Relaxed structures: Co

The outermost plane of Co on both faces of a (111) film of Co was replaced by Ni, Ru or Rh. The film has 4 atoms in its cell. They relaxed, at the in-plane lattice that an earlier step gave it.

A (111) film of Co, about 8 Å thick, spin-polarized, relaxed in PBE (GPAW):
4
Lattice="2.4949 0 0 -1.2475 2.1607 0 0 0 19.1017" pbc="T T F"
Co 0 1.44 6.542
Co 1.247 0.72 8.505
Co 0 0 10.597
Co 0 1.44 12.56

A (111) film of Co, about 8 Å thick, with Ni for the outermost Co, spin-polarized, relaxed in PBE (GPAW):
4
Lattice="2.4949 0 0 -1.2475 2.1607 0 0 0 19.0177" pbc="T T F"
Ni 0 1.44 6.501
Co 1.247 0.72 8.507
Co 0 0 10.51
Ni 0 1.44 12.517

A (111) film of Co, about 8 Å thick, with Ru for the outermost Co, spin-polarized, relaxed in PBE (GPAW):
4
Lattice="2.4949 0 0 -1.2475 2.1607 0 0 0 19.0177" pbc="T T F"
Ru 0 1.44 6.376
Co 1.247 0.72 8.486
Co 0 0 10.532
Ru 0 1.44 12.642

A (111) film of Co, about 8 Å thick, with Rh for the outermost Co, spin-polarized, relaxed in PBE (GPAW):
4
Lattice="2.4949 0 0 -1.2475 2.1607 0 0 0 19.0177" pbc="T T F"
Rh 0 1.44 6.328
Co 1.247 0.72 8.486
Co 0 0 10.532
Rh 0 1.44 12.69
